Relaxed structures: Mg2BiO4

One point defect at a time was put into Mg2BiO4: O vacancy; Bi-on-Mg antisite. The perfect cell has 28 atoms. Its lattice was held, and the atoms relaxed.

Mg2BiO4 (I41/amd), relaxed in r2SCAN:
{"group": "I4_1/amd", "origin": 2, "cell": {"a": 6.247, "c": 8.834}, "sites": [["Bi", "4b", 0, 0.25, 0.375], ["Mg", "8c", 0, 0, 0], ["O", "16h", 0, 0.0272, 0.7638]]}

Mg2BiO4 (I41/amd), relaxed in PBEsol:
{"group": "I4_1/amd", "origin": 2, "cell": {"a": 6.251, "c": 8.84}, "sites": [["Bi", "4b", 0, 0.25, 0.375], ["Mg", "8c", 0, 0, 0], ["O", "16h", 0, 0.0273, 0.7638]]}

A neutral O vacancy in Mg2BiO4 (I41/amd), 28-atom cell, relaxed in r2SCAN:
27
Lattice="4.417 0 4.417 4.417 0 -4.417 0 8.8341 0" pbc="T T T"
Mg 3.377 7.714 -3.087
O 5.664 1.209 -1.295
Mg 5.488 3.343 -1.132
O 5.408 5.442 -1.12
Mg 3.309 5.501 -1.108
O 3.315 7.632 -1.102
O 3.421 3.466 -0.996
Mg 1.33 7.714 -1.04
Bi 0.036 4.466 0.036
Bi 4.522 0.069 0.105
O 7.809 0.825 0.85
O 5.366 3.443 0.949
Mg 1.048 1.041 1.048
O 3.297 5.442 0.991
O 0.973 7.677 0.973
Mg 3.285 3.343 1.071
Mg 5.48 5.499 1.063
O 3.122 1.209 1.247
O 1.196 3.118 1.196
O 7.565 5.691 1.18
O 5.699 7.551 1.282
Bi 6.606 2.163 2.189
Bi 2.303 6.72 2.303
O 5.597 5.691 3.148
O 3.2 3.302 3.2
Mg 3.307 1.315 3.307
O 5.267 0.825 3.392

A neutral O vacancy in Mg2BiO4 (I41/amd), 28-atom cell, relaxed in PBEsol:
27
Lattice="4.4198 0 4.4198 4.4198 0 -4.4198 0 8.8396 0" pbc="T T T"
Mg 3.379 7.72 -3.093
O 5.677 1.205 -1.29
Mg 5.495 3.342 -1.135
O 5.405 5.441 -1.118
Mg 3.306 5.501 -1.114
O 3.315 7.632 -1.105
O 3.421 3.456 -0.999
Mg 1.327 7.72 -1.041
Bi 0.037 4.471 0.037
Bi 4.52 0.068 0.1
O 7.82 0.834 0.859
O 5.367 3.44 0.947
O 3.302 5.441 0.985
O 0.973 7.691 0.973
Mg 1.056 1.043 1.056
Mg 3.284 3.342 1.075
Mg 5.479 5.505 1.059
O 1.201 3.117 1.201
O 7.563 5.699 1.18
O 3.129 1.205 1.257
O 5.7 7.565 1.281
Bi 6.607 2.163 2.187
Bi 2.303 6.72 2.303
O 5.599 5.699 3.143
O 3.2 3.306 3.2
Mg 3.315 1.318 3.315
O 5.279 0.834 3.4

A neutral Bi-on-Mg antisite in Mg2BiO4 (I41/amd), 28-atom cell, relaxed in r2SCAN:
{"group": "P2/m", "cell": {"a": 6.247, "b": 6.247, "c": 8.834, "beta": 90.0}, "sites": [["Bi", "1a", 0, 0, 0], ["Bi", "2m", 0.257, 0, 0.6186], ["Bi", "2n", 0.251, 0.5, 0.8634], ["Mg", "1d", 0.5, 0, 0], ["Mg", "1f", 0, 0.5, 0.5], ["Mg", "1h", 0.5, 0.5, 0.5], ["Mg", "4o", 0.259, 0.2564, 0.2582], ["O", "2m", 0.0338, 0, 0.2357], ["O", "2m", 0.4705, 0, 0.2352], ["O", "2n", 0.0327, 0.5, 0.2673], ["O", "2n", 0.4705, 0.5, 0.2702], ["O", "4o", 0.252, 0.2804, 0.4859], ["O", "4o", 0.2523, 0.2167, 0.017]]}

A neutral Bi-on-Mg antisite in Mg2BiO4 (I41/amd), 28-atom cell, relaxed in PBEsol:
{"group": "P2/m", "cell": {"a": 6.251, "b": 6.251, "c": 8.84, "beta": 90.0}, "sites": [["Bi", "1a", 0, 0, 0], ["Bi", "2m", 0.2576, 0, 0.6182], ["Bi", "2n", 0.2508, 0.5, 0.8632], ["Mg", "1d", 0.5, 0, 0], ["Mg", "1f", 0, 0.5, 0.5], ["Mg", "1h", 0.5, 0.5, 0.5], ["Mg", "4o", 0.2589, 0.2561, 0.2581], ["O", "2m", 0.033, 0, 0.2369], ["O", "2m", 0.4705, 0, 0.2349], ["O", "2n", 0.0332, 0.5, 0.2672], ["O", "2n", 0.4704, 0.5, 0.2702], ["O", "4o", 0.2517, 0.281, 0.4859], ["O", "4o", 0.2532, 0.2185, 0.0172]]}
